Relaxed structures: BaBiBS4

In BaBiBS4, every Bi atom was replaced by As, Y or La. Each began in the structure of BaBiBS4, and the atoms and the lattice relaxed within its symmetry.

BaYBS4 (C2/m), held on the lattice of BaBiBS4, relaxed in r2SCAN:
{"group": "C2/m", "cell": {"a": 15.17, "b": 6.268, "c": 7.677, "beta": 101.3}, "sites": [["B", "4i", 0.0934, 0, 0.6374], ["Ba", "4i", 0.1834, 0, 0.2111], ["S", "4i", 0.0334, 0, 0.8184], ["S", "4i", 0.1267, 0.5, 0.0714], ["S", "8j", 0.1237, 0.2561, 0.5536], ["Y", "4i", 0.0166, 0.5, 0.7551]]}
